Crystal record: BaZr2As2 (I4/mmm)

BaZr2As2 was modelled from BaSc2As2 (I4/mmm) by replacing Sc by Zr.

The geometry is from r2SCAN (our DFT code, 500 eV cutoff) under symmetry constraints. Values from the hybrid HSE06 (our DFT code) follow a separate relaxation.

Computing times, on virtual CPUs of a shared AMD EPYC server
Method | k-points | One run
r2SCAN (our DFT code) | 8×8×8 | 57 s on 1 CPU
r2SCAN+SOC (our DFT code) | 8×8×8 | 95 s on 1 CPU
OFR2 (VASP) | 8×8×8 | not given
HSE06 (our DFT code) | 7×7×7 | 38 s on 6 CPUs
One run is the wall time to compute the 5-atom cell from scratch, at fixed geometry with those k-points, plus any analysis of its bands, orbitals and charges, which differs between methods.

The plasma energy is the unscreened one, from the bands' slopes on the Fermi surface, which was sampled on a fine grid of its own, and not on the k-mesh. It is not the plasmon's energy, which is shifted by transitions between bands. Among metals that have been measured, Drude fits to optical data mostly come within 10% of such values for simple and noble metals. They are up to about 40% lower for transition metals and their compounds, and lower still for strongly correlated ones. The mean over directions is a root mean square. The resistivity is only the part that phonons cause in a perfect, ordered crystal, by the Boltzmann equation with harmonic phonons and no thermal expansion. In tests, half of 74 compounds measured 1.1 to 2 times r2SCAN's value, or 1.2 to 2.1 times PBEsol's, in part from their defects. A quarter measured more, carbides often several times as much, and a few about a third less than was computed. The mean over directions is the inverse of the mean conductivity, and is near a polycrystal's value. HSE06 tends to make a metal's bands too wide and its moments too large, so a GGA is often nearer to measurement.

The crystal is tetragonal (I4/mmm). Its primitive cell in extended XYZ format, in Å:
5
Lattice="-4.3799 0 0 0 4.3799 0 2.1899 -2.1899 -6.9813" pbc="T T T"
Zr -2.19 0 -3.491
Zr 0 2.19 -3.491
As -2.19 2.19 -1.837
As 0 0 -5.144
Ba 0 0 0

Method | Formation energy (eV/atom) | Volume per atom (Å³) | Resistivity from phonons at 300 K (mean over directions), in μΩ cm | Drude plasma energy (mean over directions), in eV
r2SCAN | −1.102 | 26.79 | 50.1 | 3.72
HSE06 | −1.063 | 26.59 | n/a | n/a

It has no band gap in r2SCAN, and the states at the Fermi level are mainly Zr d. It has none in HSE06 either.

At 0 K, r2SCAN finds no imaginary vibration in a supercell of 135 atoms.